Relaxed structures: Pd8Al2Sb

Films of Pd8Al2Sb were cut with (100) or (110) faces. Each has the bulk's composition, and bare surfaces. Indices refer to the conventional cell of the ordered crystal (C2/m). The in-plane lattice was held at the bulk's, and all atoms relaxed.

Pd8Al2Sb (C2/m), relaxed in PBEsol:
{"group": "C2/m", "cell": {"a": 13.888, "b": 4.051, "c": 6.161, "beta": 108.13}, "sites": [["Al", "4i", 0.2069, 0.5, 0.6661], ["Pd", "4i", 0.0366, 0.5, 0.741], ["Pd", "4i", 0.1006, 0, 0.4698], ["Pd", "4i", 0.1692, 0.5, 0.2451], ["Pd", "4i", 0.1765, 0, 0.9364], ["Sb", "2a", 0, 0, 0]]}

The (100) surface of Pd8Al2Sb (C2/m), 13.2 Å film, relaxed in r2SCAN:
22
Lattice="4.0729 0 0 0 6.1864 0 0 0 25.0333" pbc="T T F"
Pd 2.036 1.018 6.66
Al 0 5.565 6.699
Pd 0 3.032 7.087
Pd 2.036 4.862 7.94
Pd 0 0.659 8.813
Sb 2.036 2.389 8.929
Pd 0 4.107 9.735
Pd 2.036 5.975 10.62
Pd 0 1.434 11.512
Pd 2.036 3.314 11.459
Al 0 5.158 11.988
Al 2.036 1.389 13.045
Pd 2.036 5.113 13.522
Pd 0 3.233 13.574
Pd 0 0.572 14.413
Pd 2.036 2.44 15.298
Sb 0 4.158 16.104
Pd 2.036 5.888 16.22
Pd 0 1.685 17.093
Pd 2.036 3.515 17.946
Al 2.036 0.981 18.334
Pd 0 5.528 18.374

The (100) surface of Pd8Al2Sb (C2/m), 13.2 Å film, relaxed in PBEsol:
22
Lattice="4.0513 0 0 0 6.1612 0 0 0 25.0333" pbc="T T F"
Pd 2.026 0.986 6.737
Al 0 5.493 6.731
Pd 0 2.967 7.168
Pd 2.026 4.804 7.999
Pd 0 0.611 8.837
Sb 2.026 2.342 9.002
Pd 0 4.083 9.776
Pd 2.026 5.951 10.628
Pd 0 1.457 11.474
Pd 2.026 3.316 11.484
Al 0 5.166 12.016
Al 2.026 1.354 13.018
Pd 0 3.204 13.549
Pd 2.026 5.064 13.559
Pd 0 0.569 14.405
Pd 2.026 2.437 15.258
Sb 0 4.178 16.031
Pd 2.026 5.91 16.196
Pd 0 1.716 17.034
Pd 2.026 3.553 17.865
Al 2.026 1.027 18.303
Pd 0 5.535 18.296

The (110) surface of Pd8Al2Sb (C2/m), 11.6 Å film, relaxed in r2SCAN:
33
Lattice="6.1863 -0.0406 0 -2.2278 7.018 0 0 0 24.3607" pbc="T T F"
Pd -0.523 6.905 6.596
Pd 3.169 5.421 7.192
Al 0.79 4.958 7.394
Pd 2.126 2.756 7.722
Pd 5.026 3.434 7.667
Sb -0.102 1.109 8.121
Pd 3.619 0.125 8.587
Pd -1.075 5.964 9.079
Al 3.234 4.285 9.451
Pd 0.743 4.055 9.731
Pd 4.5 2.223 10.111
Pd 1.641 1.436 10.231
Pd 3.056 6.487 10.897
Al 0.628 6.331 10.982
Pd -1.19 4.684 11.587
Pd 2.475 3.673 11.826
Sb -0.016 2.44 12.18
Pd 3.68 1.166 12.535
Pd 1.159 0.196 12.774
Al 3.299 5.526 13.379
Pd 0.871 5.371 13.464
Pd 4.513 3.404 14.129
Pd 1.654 2.617 14.249
Pd 5.411 0.785 14.63
Al 2.921 0.554 14.91
Pd -1.185 5.934 15.281
Pd 2.535 4.715 15.774
Sb 0.07 3.771 16.24
Pd 4.029 2.083 16.639
Pd 1.129 1.405 16.694
Al 3.137 6.9 16.967
Pd 0.758 6.437 17.169
Pd 4.449 4.953 17.765

The (110) surface of Pd8Al2Sb (C2/m), 11.6 Å film, relaxed in PBEsol:
33
Lattice="6.1612 0.0048 0 -2.168 6.9013 0 0 0 24.3607" pbc="T T F"
Pd -0.382 6.836 6.655
Pd 3.28 5.368 7.181
Al 0.909 4.832 7.406
Pd 5.068 3.396 7.686
Pd 2.291 2.654 7.805
Sb -0.017 1.087 8.212
Pd 3.684 0.13 8.605
Pd -0.927 5.826 9.083
Al 3.204 4.367 9.459
Pd 0.732 3.828 9.726
Pd 4.415 2.275 10.13
Pd 1.76 1.348 10.312
Pd 3.213 6.572 10.83
Al 0.81 6.084 11.02
Pd -1.174 4.632 11.567
Pd 2.464 3.694 11.821
Sb 0.002 2.405 12.18
Pd 3.701 1.121 12.539
Pd 1.178 0.178 12.793
Al 3.187 5.632 13.341
Pd 0.784 5.144 13.53
Pd 4.405 3.467 14.049
Pd 1.75 2.539 14.23
Pd 5.433 0.987 14.634
Al 2.961 0.448 14.901
Pd -1.238 5.886 15.278
Pd 2.481 4.685 15.755
Sb 0.021 3.723 16.149
Pd 3.874 2.161 16.555
Pd 1.097 1.419 16.674
Al 3.088 6.884 16.954
Pd 0.717 6.348 17.18
Pd 4.379 4.881 17.705
